Relaxed structures: TlPb

The amount of Ga in TlPb was varied, by putting it in place of one Tl atom in cells of 32, 16 and 8 atoms. In each cell the atoms and the lattice relaxed.

TlPb (R-3m), relaxed in LDA (VASP):
{"group": "R-3m", "cell": {"a": 3.428, "c": 16.641}, "sites": [["Pb", "3a", 0, 0, 0], ["Tl", "3b", 0, 0, 0.5]]}

Ga substituting for Tl in TlPb (R-3m), 6.25% Ga, relaxed in LDA (VASP):
{"group": "R-3m", "cell": {"a": 13.606, "c": 16.743}, "sites": [["Ga", "3a", 0, 0, 0], ["Pb", "3b", 0, 0, 0.5], ["Pb", "9d", 0, 0.5, 0.5], ["Pb", "18g", 0, 0.2504, 0.5], ["Pb", "18h", 0.0822, 0.1643, 0.1634], ["Tl", "9e", 0, 0.5, 0], ["Tl", "18f", 0, 0.2466, 0], ["Tl", "18h", 0.0835, 0.1669, 0.6673]]}

Ga substituting for Tl in TlPb (R-3m), 12.5% Ga, relaxed in LDA (VASP):
{"group": "R-3m", "cell": {"a": 6.768, "c": 33.616}, "sites": [["Ga", "3a", 0, 0, 0], ["Pb", "6c", 0, 0, 0.2499], ["Pb", "18h", 0.0039, 0.502, 0.7479], ["Tl", "3b", 0, 0, 0.5], ["Tl", "9d", 0, 0.5, 0.5], ["Tl", "9e", 0, 0.5, 0]]}

Ga substituting for Tl in TlPb (R-3m), 25% Ga, relaxed in LDA (VASP):
{"group": "R-3m", "cell": {"a": 6.815, "c": 16.312}, "sites": [["Ga", "3a", 0, 0, 0], ["Pb", "3b", 0, 0, 0.5], ["Pb", "9d", 0, 0.5, 0.5], ["Tl", "9e", 0, 0.5, 0]]}
